Relaxed structures: CuGaAsCl

Films of CuGaAsCl with (010) faces were cut to different thicknesses. Each has the bulk's composition, and bare surfaces. Indices refer to the conventional cell of the ordered crystal (Cc). The in-plane lattice was held at the bulk's, and all atoms relaxed.

The (010) surface of CuGaAsCl (Cc), 3.9 Å film, relaxed in PBE (GPAW):
8
Lattice="7.33 -0.0002 0 -2.1018 6.7223 0 0 0 15.3824" pbc="T T F"
As 0.192 2.502 6.398
Cl 2.671 5.575 6.56
Ga 2.197 3.37 7.456
Cu 0.486 0.633 7.688
Cu 4.151 0.633 7.694
Ga 5.862 3.37 7.926
Cl -0.994 5.575 8.822
As 3.857 2.502 8.985

The (010) surface of CuGaAsCl (Cc), 7.9 Å film, relaxed in PBE (GPAW):
16
Lattice="7.33 -0.0002 0 -2.1018 6.7223 0 0 0 19.3319" pbc="T T F"
As 0.099 2.782 6.267
Cl 2.749 5.621 6.529
Ga 2.217 3.449 7.289
Cu 0.323 0.865 7.523
Ga 6.026 3.026 8.223
Cu 4.435 0.113 8.442
As 3.772 2.354 8.821
Cl -1.197 5.949 8.892
Cl -0.146 2.588 10.44
As 2.721 5.715 10.51
Cu 3.384 3.475 10.89
Ga 4.975 6.387 11.109
Cu -0.728 4.226 11.809
Ga 3.268 0.088 12.042
Cl 3.8 2.26 12.803
As -0.952 6.143 13.065

The (010) surface of CuGaAsCl (Cc), 11.8 Å film, relaxed in PBE (GPAW):
24
Lattice="7.33 -0.0002 0 -2.1018 6.7223 0 0 0 23.2813" pbc="T T F"
As 0.125 2.779 6.271
Cl 2.669 5.717 6.492
Ga 2.208 3.546 7.298
Cu 0.412 0.869 7.519
Ga 6.022 3.05 8.2
Cu 4.33 0.173 8.409
As 3.757 2.423 8.822
Cl -1.165 5.909 8.866
Cl -0.118 2.428 10.478
As 2.719 5.85 10.47
Cu 3.263 3.6 10.815
Ga 4.977 6.616 10.976
Ga 1.312 6.616 12.306
Cu -0.402 3.6 12.466
Cl 3.547 2.428 12.803
As -0.946 5.85 12.812
Cl 2.5 5.909 14.415
As 0.092 2.424 14.46
Cu 0.665 0.173 14.872
Ga 2.357 3.05 15.082
Cu 4.077 0.869 15.762
Ga 5.873 3.546 15.983
Cl -0.996 5.718 16.79
As 3.79 2.779 17.011
